Computed properties of MgRuSb2 (R3m)

This crystal was modelled from MgRuP2 (R3m; itself made from InP by substitution) by replacing P by Sb.

How was it computed?
VASP relaxed the cell in PBE, with PBE PAW potentials (Mg, Ru_pv, Sb), a 450 eV cutoff, Gaussian smearing of 0.1 eV. A copy was also relaxed with the machine-learned potential PET-OMat-S.

Computing times, on virtual CPUs of a shared server
Method | k-points | One run
PBE (VASP) | 11×11×11 | 1.8 min on 1 CPU
r2SCAN+rVV10 (VASP) | 11×11×11 | 3.7 min on 2 CPUs
PET-OMat-S | n/a | under 1 s on 1 CPU
One run is the wall time to compute the 4-atom cell from scratch, at fixed geometry with those k-points, plus any analysis of its bands, orbitals and charges, which differs between methods.

A machine-learned potential finds that this structure, once disturbed, distorts and gains at least 314 meV per atom. The density of states is a broadened average over interpolated bands, and can be 20% or more from the value at the Fermi level itself. The Fermi velocity is from interpolated bands, which at times puts it 10 to 20% too low.

Where are the atoms?
data_MgRuSb2
_symmetry_space_group_name_H-M 'R3m'
_symmetry_Int_Tables_number 160
_cell_length_a 4.243
_cell_length_b 4.243
_cell_length_c 19.434
_cell_angle_alpha 90
_cell_angle_beta 90
_cell_angle_gamma 120
loop_
_atom_site_label
_atom_site_fract_x
_atom_site_fract_y
_atom_site_fract_z
Mg1 0 0 0.5198
Sb1 0 0 0.1029
Sb2 0 0 0.6661
Ru1 0 0 0.9612

What is known of its stability?
At 0 K, PET-OMat-S finds almost no stiffness against one strain. In PBE it is unstable against its elements.

What does the calculation predict?
Method | Formation energy (eV/atom) | Volume per atom (Å³) | Density of states at E_F (states/eV per atom) | Mean Fermi velocity (10⁵ m/s)
PBE | 0.266 | 25.25 | 0.75 | 4.0
PET-OMat-S | 0.285 | 24.54 | n/a | n/a

It has no band gap in PBE, and the states at the Fermi level are mainly Ru d and Sb p. Local-orbital PBEsol in the program CP2K has no result, as it failed a test of convergence.